Relaxed structures: NaNbO3

In NaNbO3, every Na atom was replaced by Li or K. Each began in the structure of NaNbO3, and the atoms and the lattice relaxed within its symmetry.

KNbO3 (R3m), relaxed in LDA:
{"group": "R3m", "cell": {"a": 5.6, "c": 6.868}, "sites": [["K", "3a", 0, 0, 0.5173], ["Nb", "3a", 0, 0, 0.0252], ["O", "9b", 0.0006, 0.5003, 0.5048]]}
